Relaxed structures: Zn2SeS

The Se and S atoms of Zn2SeS were arranged in different patterns on the sites that they share. All patterns used one cell of 16 atoms with 8 of these sites, and the atoms and the lattice relaxed.

Zn2SeS (P3m1), P3m1 order with 25% unlike pairs, relaxed in PBEsol (VASP):
{"group": "P3m1", "cell": {"a": 3.884, "c": 12.734}, "sites": [["S", "1a", 0, 0, 0.3172], ["S", "1c", "2/3", "1/3", 0.5565], ["Se", "1a", 0, 0, 0.8087], ["Se", "1b", "1/3", "2/3", 0.0686], ["Zn", "1a", 0, 0, 0.4999], ["Zn", "1a", 0, 0, 0.9995], ["Zn", "1b", "1/3", "2/3", 0.2608], ["Zn", "1c", "2/3", "1/3", 0.7388]]}

Zn2SeS (P63mc), P3m1 order with 50% unlike pairs, relaxed in PBEsol (VASP):
{"group": "P6_3mc", "cell": {"a": 3.885, "c": 12.733}, "sites": [["S", "2b", "1/3", "2/3", 0.4384], ["Se", "2a", 0, 0, 0.1862], ["Zn", "2a", 0, 0, 0.4944], ["Zn", "2b", "1/3", "2/3", 0.256]]}

Zn2SeS (P3m1), P3m1 order with 38% unlike pairs, relaxed in PBEsol (VASP):
{"group": "P3m1", "cell": {"a": 3.884, "c": 25.468}, "sites": [["S", "1b", "1/3", "2/3", 0.0953], ["S", "1b", "1/3", "2/3", 0.3453], ["S", "1b", "1/3", "2/3", 0.5952], ["S", "1c", "2/3", "1/3", 0.7153], ["Se", "1a", 0, 0, 0.4696], ["Se", "1a", 0, 0, 0.9695], ["Se", "1b", "1/3", "2/3", 0.8393], ["Se", "1c", "2/3", "1/3", 0.2195], ["Zn", "1a", 0, 0, 0.3735], ["Zn", "1a", 0, 0, 0.8739], ["Zn", "1b", "1/3", "2/3", 0.0043], ["Zn", "1b", "1/3", "2/3", 0.2543], ["Zn", "1b", "1/3", "2/3", 0.5043], ["Zn", "1b", "1/3", "2/3", 0.7434], ["Zn", "1c", "2/3", "1/3", 0.1235], ["Zn", "1c", "2/3", "1/3", 0.6238]]}

Zn2SeS (P3m1), P3m1 order with 12% unlike pairs, relaxed in PBEsol (VASP):
{"group": "P3m1", "cell": {"a": 3.885, "c": 25.467}, "sites": [["S", "1a", 0, 0, 0.9718], ["S", "1b", "1/3", "2/3", 0.0914], ["S", "1b", "1/3", "2/3", 0.8517], ["S", "1c", "2/3", "1/3", 0.2114], ["Se", "1a", 0, 0, 0.4657], ["Se", "1b", "1/3", "2/3", 0.3354], ["Se", "1b", "1/3", "2/3", 0.5957], ["Se", "1c", "2/3", "1/3", 0.726], ["Zn", "1a", 0, 0, 0.37], ["Zn", "1a", 0, 0, 0.8802], ["Zn", "1b", "1/3", "2/3", 0], ["Zn", "1b", "1/3", "2/3", 0.2395], ["Zn", "1b", "1/3", "2/3", 0.5002], ["Zn", "1b", "1/3", "2/3", 0.7608], ["Zn", "1c", "2/3", "1/3", 0.1199], ["Zn", "1c", "2/3", "1/3", 0.6303]]}
